Relaxed structures: InGa4PAs4

Films of InGa4PAs4 with (010) faces were cut to different thicknesses. Each has the bulk's composition, and bare surfaces. Indices refer to the conventional cell of the ordered crystal (Imm2). On the tetragonal axes of the simpler crystal in which P and As aren't told apart, (010) is of the type {100}. The in-plane lattice was held at the bulk's, and all atoms relaxed.

The (010) surface of InGa4PAs4 (Imm2), 4.0 Å film, relaxed in r2SCAN (VASP):
20
Lattice="28.6411 0 0 0 4.0327 0 0 0 15.0141" pbc="T T F"
As 1.947 0 5.012
As 24.212 0 5.324
Ga 25.397 2.016 5.975
Ga 28.472 0 6.124
In 2.782 2.016 6.382
As 18.595 0 6.527
As 7.6 0 6.72
P 27.5 2.016 6.833
Ga 22.713 0 7.183
Ga 19.789 2.016 7.211
Ga 5.468 0 7.803
Ga 8.393 2.016 7.831
P 13.179 0 8.181
As 21.921 2.016 8.294
As 4.275 2.016 8.487
In 17.102 0 8.632
Ga 14.151 2.016 8.89
Ga 11.076 0 9.039
As 9.892 2.016 9.69
As 16.268 2.016 10.002

The (010) surface of InGa4PAs4 (Imm2), 4.0 Å film, relaxed in PBEsol (VASP):
20
Lattice="28.5551 0 0 0 4.0279 0 0 0 15.0141" pbc="T T F"
As 1.928 0 5.003
As 24.161 0 5.285
Ga 25.333 2.014 5.984
Ga 28.379 0 6.153
In 2.756 2.014 6.384
As 18.527 0 6.529
As 7.599 0 6.738
P 27.418 2.014 6.898
Ga 22.645 0 7.139
Ga 19.723 2.014 7.229
Ga 5.445 0 7.785
Ga 8.367 2.014 7.875
P 13.141 0 8.116
As 21.876 2.014 8.277
As 4.25 2.014 8.485
In 17.034 0 8.63
Ga 14.102 2.014 8.861
Ga 11.056 0 9.03
As 9.884 2.014 9.729
As 16.206 2.014 10.011

The (010) surface of InGa4PAs4 (Imm2), 6.0 Å film, relaxed in r2SCAN (VASP):
30
Lattice="28.6411 0 0 0 4.0327 0 0 0 17.0282" pbc="T T F"
As 1.103 0 6.232
As 18.806 0 6.157
As 7.203 0 6.281
As 24.393 0 6.283
P 12.832 0 6.392
In 2.589 2.016 6.788
Ga 19.986 2.016 6.838
Ga 8.427 2.016 6.872
Ga 13.968 2.016 6.888
Ga 25.603 2.016 6.906
Ga 0.048 0 8.514
Ga 6.055 0 8.514
Ga 11.707 0 8.514
In 17.499 0 8.514
Ga 23.244 0 8.514
As 4.596 2.016 8.514
As 10.251 2.016 8.514
As 15.807 2.016 8.514
As 21.78 2.016 8.514
P 27.329 2.016 8.514
Ga 13.968 2.016 10.14
Ga 25.603 2.016 10.122
In 2.589 2.016 10.24
Ga 8.427 2.016 10.157
Ga 19.986 2.016 10.191
P 12.832 0 10.637
As 7.203 0 10.747
As 24.393 0 10.745
As 1.103 0 10.796
As 18.806 0 10.871

The (010) surface of InGa4PAs4 (Imm2), 6.0 Å film, relaxed in PBEsol (VASP):
30
Lattice="28.5551 0 0 0 4.0279 0 0 0 17.0282" pbc="T T F"
As 1.088 0 6.226
As 18.737 0 6.153
As 7.169 0 6.272
As 24.315 0 6.273
P 12.783 0 6.383
In 2.57 2.014 6.81
Ga 8.397 2.014 6.884
Ga 13.919 2.014 6.901
Ga 19.92 2.014 6.856
Ga 25.526 2.014 6.919
Ga 0.063 0 8.514
Ga 6.055 0 8.514
Ga 11.692 0 8.514
In 17.464 0 8.514
Ga 23.2 0 8.514
As 4.589 2.014 8.514
As 10.232 2.014 8.514
As 15.771 2.014 8.514
As 21.731 2.014 8.514
P 27.26 2.014 8.514
Ga 8.397 2.014 10.144
Ga 13.919 2.014 10.128
Ga 25.526 2.014 10.109
In 2.57 2.014 10.218
Ga 19.92 2.014 10.172
P 12.783 0 10.645
As 1.088 0 10.802
As 7.169 0 10.756
As 24.315 0 10.755
As 18.737 0 10.875

The (010) surface of InGa4PAs4 (Imm2), 8.1 Å film, relaxed in r2SCAN (VASP):
40
Lattice="28.6411 0 0 0 4.0327 0 0 0 19.0423" pbc="T T F"
As 18.83 0 6.099
As 1.061 0 6.225
As 7.235 0 6.216
As 24.4 0 6.337
P 12.818 0 6.376
In 2.497 2.016 6.918
Ga 8.401 2.016 6.918
Ga 19.933 2.016 6.914
Ga 13.905 2.016 6.965
Ga 25.544 2.016 7.087
Ga 5.979 0 8.342
In 17.374 0 8.317
Ga 11.609 0 8.407
Ga 23.102 0 8.436
Ga 28.603 0 8.428
As 4.562 2.016 8.495
As 10.191 2.016 8.539
As 15.727 2.016 8.552
As 21.677 2.016 8.602
P 27.282 2.016 8.639
As 7.357 0 10.44
P 12.962 0 10.404
As 1.406 0 10.49
As 18.883 0 10.547
As 24.512 0 10.503
Ga 8.781 2.016 10.607
Ga 14.283 2.016 10.614
Ga 25.93 2.016 10.635
In 3.053 2.016 10.725
Ga 20.3 2.016 10.7
Ga 11.224 0 11.956
Ga 5.612 0 12.128
In 16.817 0 12.124
Ga 22.722 0 12.124
Ga 28.226 0 12.077
As 10.079 2.016 12.706
P 27.138 2.016 12.667
As 15.381 2.016 12.817
As 21.556 2.016 12.826
As 4.51 2.016 12.943

The (010) surface of InGa4PAs4 (Imm2), 8.1 Å film, relaxed in PBEsol (VASP):
40
Lattice="28.5551 0 0 0 4.0279 0 0 0 19.0423" pbc="T T F"
As 18.759 0 6.094
As 1.058 0 6.22
As 7.211 0 6.206
As 24.324 0 6.323
P 12.772 0 6.373
Ga 8.37 2.014 6.94
Ga 19.857 2.014 6.934
In 2.48 2.014 6.954
Ga 13.855 2.014 6.986
Ga 25.462 2.014 7.101
Ga 5.971 0 8.338
In 17.329 0 8.32
Ga 11.585 0 8.414
Ga 23.039 0 8.428
Ga 28.521 0 8.425
As 4.556 2.014 8.506
As 10.169 2.014 8.553
As 15.686 2.014 8.564
As 21.616 2.014 8.609
P 27.209 2.014 8.641
As 7.339 0 10.433
P 12.932 0 10.401
As 1.408 0 10.478
As 18.834 0 10.536
As 24.446 0 10.489
Ga 8.762 2.014 10.614
Ga 14.243 2.014 10.617
Ga 25.863 2.014 10.629
In 3.051 2.014 10.722
Ga 20.249 2.014 10.704
Ga 11.185 0 11.941
Ga 5.58 0 12.108
In 16.757 0 12.088
Ga 22.647 0 12.102
Ga 28.132 0 12.056
As 10.047 2.014 12.72
P 27.049 2.014 12.67
As 15.336 2.014 12.822
As 21.488 2.014 12.836
As 4.481 2.014 12.948
